Relaxed structures: In10SbP3As6

Shear strain was applied to In10SbP3As6 between [001] and [100]. The strain is the decrease of the right angle between them, in hundredths of a radian. Indices refer to the conventional cell of the ordered crystal (P1). Only the atoms relaxed in the strained cells.

In10SbP3As6 (P1), relaxed in LDA (CP2K):
20
Lattice="0.0003 6.0413 0 -9.5197 0.0001 0.0048 0.0104 0.0012 9.5186" pbc="T T T"
In -1.794 1.634 0.95
As -6.724 3.027 0.919
In -8.602 4.557 1.928
Sb -3.789 6.039 1.905
In -5.796 1.59 2.904
P -0.885 3.028 2.877
As -7.645 0.007 3.853
In -2.766 4.413 3.877
In -9.506 1.584 4.781
As -4.767 3.014 4.839
As -1.857 6.036 5.714
In -6.689 4.54 5.773
In -3.839 1.399 6.687
P -8.543 3.021 6.666
In -0.892 4.499 7.59
P -5.748 6.033 7.596
In -7.597 1.499 8.497
As -2.847 3.012 8.51
In -4.818 4.502 9.393
As -9.495 0.01 9.499

In10SbP3As6 (P1), +1.5% shear strain between [001] and [100], relaxed in PBEsol (VASP):
20
Lattice="0.0459 6.087 -0.0001 -9.5875 -0.0717 -0.0012 0.0166 0.0012 9.5838" pbc="T T T"
As -6.743 2.995 0.913
In -1.797 1.639 0.964
In -8.634 4.525 1.941
Sb -3.761 6.055 1.906
In -5.831 1.56 2.929
P -0.862 3.046 2.892
As -7.69 -0.054 3.867
In -2.754 4.426 3.913
In -9.562 1.528 4.813
As -4.771 2.998 4.863
As -1.814 6.07 5.745
In -6.705 4.523 5.817
In -3.857 1.38 6.737
P -8.574 2.98 6.7
In -0.865 4.529 7.649
P -5.734 6.033 7.635
In -7.639 1.453 8.553
As -2.833 3.012 8.56
In -4.821 4.5 9.458
As -9.55 -0.061 9.552

In10SbP3As6 (P1), +1.5% shear strain between [001] and [100], relaxed in LDA (CP2K):
20
Lattice="0.0457 6.0413 -0.0002 -9.5209 -0.0714 0.0083 0.007 0.001 9.5171" pbc="T T T"
As -6.697 2.975 0.916
In -1.785 1.623 0.958
In -8.576 4.491 1.937
Sb -3.736 6.012 1.894
In -5.79 1.544 2.913
P -0.861 3.024 2.873
As -7.641 -0.051 3.847
In -2.743 4.394 3.885
In -9.501 1.514 4.79
As -4.743 2.977 4.833
As -1.809 6.025 5.705
In -6.664 4.488 5.781
In -3.836 1.369 6.694
P -8.521 2.958 6.663
In -0.868 4.494 7.595
P -5.701 5.989 7.589
In -7.593 1.441 8.505
As -2.822 2.99 8.503
In -4.794 4.464 9.4
As -9.493 -0.061 9.494

In10SbP3As6 (P1), +3% shear strain between [001] and [100], relaxed in PBEsol (VASP):
20
Lattice="0.0916 6.087 -0.0001 -9.5875 -0.1436 -0.0012 0.0166 0.0013 9.5838" pbc="T T T"
As -6.716 2.943 0.909
In -1.787 1.628 0.97
In -8.607 4.459 1.947
Sb -3.707 6.028 1.894
In -5.822 1.513 2.935
P -0.836 3.041 2.889
As -7.685 -0.114 3.86
In -2.729 4.408 3.919
In -9.552 1.457 4.82
As -4.745 2.961 4.857
As -1.764 6.057 5.737
In -6.677 4.471 5.824
In -3.85 1.35 6.744
P -8.548 2.917 6.696
P -5.684 5.989 7.629
In -0.838 4.525 7.656
In -7.631 1.396 8.559
As -2.806 2.991 8.552
As -9.544 -0.132 9.546
In -4.792 4.462 9.465

In10SbP3As6 (P1), +3% shear strain between [001] and [100], relaxed in LDA (CP2K):
20
Lattice="0.0911 6.0413 -0.0003 -9.5209 -0.1427 0.0083 0.007 0.0011 9.5171" pbc="T T T"
As -6.67 2.923 0.911
In -1.776 1.612 0.964
Sb -3.774 -0.057 1.883
In -8.548 4.426 1.943
In -5.782 1.498 2.919
P -0.835 3.019 2.87
As -7.635 -0.111 3.84
In -2.718 4.376 3.892
In -9.491 1.443 4.796
As -4.717 2.939 4.827
As -1.759 6.011 5.697
In -6.635 4.437 5.787
In -3.829 1.34 6.701
P -8.495 2.895 6.659
In -0.841 4.49 7.602
P -5.652 5.945 7.582
In -7.585 1.385 8.511
As -2.794 2.968 8.496
In -4.765 4.426 9.406
As -9.487 -0.131 9.488

In10SbP3As6 (P1), +4.5% shear strain between [001] and [100], relaxed in PBEsol (VASP):
20
Lattice="0.1373 6.087 -0.0001 -9.5875 -0.2155 -0.0012 0.0166 0.0015 9.5838" pbc="T T T"
As -6.69 2.892 0.907
In -1.775 1.62 0.976
Sb -3.652 6 1.881
In -8.581 4.394 1.954
In -5.812 1.465 2.941
P -0.81 3.035 2.887
In -2.705 4.388 3.925
As -7.541 5.914 3.853
In -9.541 1.386 4.827
As -4.719 2.922 4.852
As -1.713 6.043 5.728
In -6.648 4.419 5.83
P -8.522 2.853 6.693
In -3.842 1.318 6.75
P -5.635 5.945 7.622
In -0.811 4.521 7.661
As -2.779 2.969 8.546
In -7.621 1.34 8.567
As -9.538 -0.202 9.539
In -4.765 4.424 9.471

In10SbP3As6 (P1), +4.5% shear strain between [001] and [100], relaxed in LDA (CP2K):
20
Lattice="0.1364 6.0413 -0.0003 -9.5209 -0.2141 0.0083 0.007 0.0013 9.5171" pbc="T T T"
As -6.642 2.872 0.907
In -1.767 1.602 0.971
Sb -3.767 -0.085 1.873
In -8.521 4.36 1.949
In -5.774 1.452 2.925
P -0.809 3.013 2.866
As -7.629 -0.17 3.833
In -2.692 4.357 3.898
In 0.04 1.587 4.794
As -4.691 2.901 4.821
As -1.709 5.998 5.69
In -6.607 4.386 5.794
In -3.822 1.31 6.707
P -8.469 2.832 6.654
In -0.812 4.486 7.608
P -5.602 5.901 7.576
In -7.577 1.329 8.517
As -2.767 2.947 8.489
In -4.737 4.389 9.412
As -9.481 -0.202 9.483
